Relaxed structures: La3Ta2N3O4

A uniaxial stress strained La3Ta2N3O4 along [110]. Positive strain is tensile. The atoms and the rest of the lattice relaxed, so that the only stress is the imposed one.

La3Ta2N3O4 (I-4m2), -0.75% uniaxial strain along [110], relaxed in r2SCAN:
{"group": "F222", "cell": {"a": 5.675, "b": 5.739, "c": 20.784}, "sites": [["La", "4d", 0.25, 0.25, 0.75], ["La", "8h", 0.25, 0.25, 0.5663], ["N", "4c", 0.25, 0.25, 0.25], ["N", "8g", 0, 0, 0.1479], ["O", "8g", 0, 0, 0.3532], ["O", "8h", 0.25, 0.25, 0.0456], ["Ta", "8h", 0.25, 0.25, 0.1543]]}

La3Ta2N3O4 (I-4m2), -0.75% uniaxial strain along [110], relaxed in PBEsol:
{"group": "F222", "cell": {"a": 5.648, "b": 5.713, "c": 20.604}, "sites": [["La", "4c", 0.25, 0.25, 0.25], ["La", "8h", 0.25, 0.25, 0.0666], ["N", "4d", 0.25, 0.25, 0.75], ["N", "8g", 0, 0, 0.3526], ["O", "8g", 0, 0, 0.1463], ["O", "8h", 0.25, 0.25, 0.5452], ["Ta", "8h", 0.25, 0.25, 0.6537]]}

La3Ta2N3O4 (I-4m2), -1.5% uniaxial strain along [110], relaxed in r2SCAN:
{"group": "F222", "cell": {"a": 5.632, "b": 5.76, "c": 20.813}, "sites": [["La", "4c", 0.25, 0.25, 0.25], ["La", "8h", 0.25, 0.25, 0.0662], ["N", "4d", 0.25, 0.25, 0.75], ["N", "8g", 0, 0, 0.3522], ["O", "8g", 0, 0, 0.1468], ["O", "8h", 0.25, 0.25, 0.5457], ["Ta", "8h", 0.25, 0.25, 0.6544]]}

La3Ta2N3O4 (I-4m2), -1.5% uniaxial strain along [110], relaxed in PBEsol:
{"group": "F222", "cell": {"a": 5.606, "b": 5.736, "c": 20.632}, "sites": [["La", "4d", 0.25, 0.25, 0.75], ["La", "8h", 0.25, 0.25, 0.5665], ["N", "4c", 0.25, 0.25, 0.25], ["N", "8g", 0, 0, 0.1474], ["O", "8g", 0, 0, 0.3536], ["O", "8h", 0.25, 0.25, 0.0453], ["Ta", "8h", 0.25, 0.25, 0.1538]]}

La3Ta2N3O4 (I-4m2), -2.25% uniaxial strain along [110], relaxed in r2SCAN:
{"group": "F222", "cell": {"a": 5.589, "b": 5.783, "c": 20.843}, "sites": [["La", "4a", 0, 0, 0], ["La", "8g", 0, 0, 0.1839], ["N", "4b", 0, 0, 0.5], ["N", "8h", 0.25, 0.25, 0.1022], ["O", "8g", 0, 0, 0.2958], ["O", "8h", 0.25, 0.25, 0.6031], ["Ta", "8g", 0, 0, 0.4045]]}

La3Ta2N3O4 (I-4m2), -2.25% uniaxial strain along [110], relaxed in PBEsol:
{"group": "F222", "cell": {"a": 5.563, "b": 5.758, "c": 20.661}, "sites": [["La", "4a", 0, 0, 0], ["La", "8g", 0, 0, 0.1836], ["N", "4b", 0, 0, 0.5], ["N", "8h", 0.25, 0.25, 0.1027], ["O", "8g", 0, 0, 0.2954], ["O", "8h", 0.25, 0.25, 0.6035], ["Ta", "8g", 0, 0, 0.4039]]}

La3Ta2N3O4 (I-4m2), -2.25% uniaxial strain along [110], other dimensions held, relaxed in r2SCAN:
{"group": "F222", "cell": {"a": 5.589, "b": 5.717, "c": 20.757}, "sites": [["La", "4a", 0, 0, 0], ["La", "8g", 0, 0, 0.1841], ["N", "4b", 0, 0, 0.5], ["N", "8h", 0.25, 0.25, 0.1024], ["O", "8g", 0, 0, 0.2959], ["O", "8h", 0.25, 0.25, 0.6031], ["Ta", "8g", 0, 0, 0.4044]]}

La3Ta2N3O4 (I-4m2), -2.25% uniaxial strain along [110], other dimensions held, relaxed in PBEsol:
{"group": "F222", "cell": {"a": 5.563, "b": 5.691, "c": 20.578}, "sites": [["La", "4a", 0, 0, 0], ["La", "8g", 0, 0, 0.1838], ["N", "4b", 0, 0, 0.5], ["N", "8h", 0.25, 0.25, 0.1029], ["O", "8g", 0, 0, 0.2954], ["O", "8h", 0.25, 0.25, 0.6035], ["Ta", "8g", 0, 0, 0.4038]]}
